Relaxed structures: B6P

Biaxial strain was applied to B6P in the (0001) plane. Positive strain is tensile. The atoms and the rest of the lattice relaxed, so that the only stress is the imposed one.

B6P (R-3m), -1.2% biaxial strain in the (0001) plane, relaxed in PBEsol (GPAW):
{"group": "R-3m", "cell": {"a": 5.898, "c": 11.84}, "sites": [["B", "18h", 0.0214, 0.5107, 0.6948], ["B", "18h", 0.1047, 0.2095, 0.8828], ["P", "6c", 0, 0, 0.4058]]}

B6P (R-3m), -1.2% biaxial strain in the (0001) plane, relaxed in WC (Quantum ESPRESSO):
{"group": "R-3m", "cell": {"a": 5.906, "c": 11.859}, "sites": [["B", "18h", 0.0215, 0.5107, 0.6948], ["B", "18h", 0.1048, 0.2096, 0.8829], ["P", "6c", 0, 0, 0.4057]]}

B6P (R-3m), -1.2% biaxial strain in the (0001) plane, relaxed in r2SCAN (GPAW):
{"group": "R-3m", "cell": {"a": 5.906, "c": 11.867}, "sites": [["B", "18h", 0.0214, 0.5107, 0.6949], ["B", "18h", 0.1049, 0.2099, 0.883], ["P", "6c", 0, 0, 0.4058]]}

B6P (R-3m), +1.2% biaxial strain in the (0001) plane, relaxed in PBEsol (GPAW):
{"group": "R-3m", "cell": {"a": 6.041, "c": 11.73}, "sites": [["B", "18h", 0.0237, 0.5118, 0.6953], ["B", "18h", 0.1039, 0.2077, 0.8819], ["P", "6c", 0, 0, 0.4043]]}

B6P (R-3m), +1.2% biaxial strain in the (0001) plane, relaxed in WC (Quantum ESPRESSO):
{"group": "R-3m", "cell": {"a": 6.049, "c": 11.753}, "sites": [["B", "18h", 0.0238, 0.5119, 0.6953], ["B", "18h", 0.104, 0.2079, 0.882], ["P", "6c", 0, 0, 0.4042]]}

B6P (R-3m), +1.2% biaxial strain in the (0001) plane, relaxed in r2SCAN (GPAW):
{"group": "R-3m", "cell": {"a": 6.049, "c": 11.773}, "sites": [["B", "18h", 0.0237, 0.5118, 0.6953], ["B", "18h", 0.1042, 0.2084, 0.8822], ["P", "6c", 0, 0, 0.4044]]}

B6P (R-3m), +2.4% biaxial strain in the (0001) plane, relaxed in PBEsol (GPAW):
{"group": "R-3m", "cell": {"a": 6.113, "c": 11.68}, "sites": [["B", "18h", 0.0249, 0.5125, 0.6955], ["B", "18h", 0.1035, 0.207, 0.8815], ["P", "6c", 0, 0, 0.4036]]}

B6P (R-3m), +2.4% biaxial strain in the (0001) plane, relaxed in WC (Quantum ESPRESSO):
{"group": "R-3m", "cell": {"a": 6.121, "c": 11.705}, "sites": [["B", "18h", 0.025, 0.5125, 0.6955], ["B", "18h", 0.1036, 0.2072, 0.8816], ["P", "6c", 0, 0, 0.4035]]}

B6P (R-3m), +2.4% biaxial strain in the (0001) plane, relaxed in r2SCAN (GPAW):
{"group": "R-3m", "cell": {"a": 6.121, "c": 11.73}, "sites": [["B", "18h", 0.0249, 0.5125, 0.6955], ["B", "18h", 0.1039, 0.2078, 0.8818], ["P", "6c", 0, 0, 0.4039]]}

B6P (R-3m), +2.4% biaxial strain in the (0001) plane, other dimensions held, relaxed in PBEsol (GPAW):
{"group": "R-3m", "cell": {"a": 6.113, "c": 11.783}, "sites": [["B", "18h", 0.0247, 0.5123, 0.6954], ["B", "18h", 0.1038, 0.2076, 0.882], ["P", "6c", 0, 0, 0.404]]}

B6P (R-3m), +2.4% biaxial strain in the (0001) plane, other dimensions held, relaxed in WC (Quantum ESPRESSO):
{"group": "R-3m", "cell": {"a": 6.121, "c": 11.805}, "sites": [["B", "18h", 0.0248, 0.5124, 0.6954], ["B", "18h", 0.1039, 0.2078, 0.882], ["P", "6c", 0, 0, 0.4039]]}

B6P (R-3m), +2.4% biaxial strain in the (0001) plane, other dimensions held, relaxed in r2SCAN (GPAW):
{"group": "R-3m", "cell": {"a": 6.121, "c": 11.818}, "sites": [["B", "18h", 0.0247, 0.5124, 0.6954], ["B", "18h", 0.1041, 0.2082, 0.8822], ["P", "6c", 0, 0, 0.4041]]}
